Crystal record: ScTaPd6 (P4/mmm)

The starting structure is that of TiPd3 (Pm-3m), with Ti replaced by equal parts of Sc and Ta in one ordered arrangement.

PBEsol: plane-wave DFT (VASP), gave the structure
PET-OMat-S: machine-learned potential, relaxed for itself

Computing times, on virtual CPUs of a shared server
Method | k-points | One run
PBEsol (VASP) | 9×9×5 | 4.6 min on 1 CPU
r2SCAN (VASP) | 9×9×5 | 4 min on 4 CPUs
PET-OMat-S | n/a | under 1 s on 1 CPU
One run is the wall time to compute the 8-atom cell from scratch, at fixed geometry with those k-points, plus any analysis of its bands, orbitals and charges, which differs between methods.

The density of states is a broadened average over interpolated bands, and can be 20% or more from the value at the Fermi level itself. The orbitals' densities at the program's own Fermi level add up to more than the PBEsol density of states. Two such values in three are over 10% too low, and some by half.

The crystal is tetragonal (P4/mmm). Its primitive cell in POSCAR format:
ScTaPd6
1.0
2.7723 0 2.7723
2.7723 0 -2.7723
0 7.8629 0
Sc Pd Ta
1 6 1
Direct
0 0 0.5
0.5 0.5 0
0 0.5 0.2426
0.5 0 0.2426
0.5 0.5 0.5
0 0.5 0.7574
0.5 0 0.7574
0 0 0

Method | Formation energy (eV/atom) | Volume per atom (Å³) | Bulk modulus (GPa) | Density of states at E_F (states/eV per atom)
PBEsol | −0.708 | 15.11 | n/a | 0.23
PET-OMat-S | −0.683 | 15.78 | 164 | n/a

It has no band gap in PBEsol, and the states at the Fermi level are mainly Ta d and Pd d.

At 0 K, PET-OMat-S finds no imaginary vibration in a supercell of 32 atoms.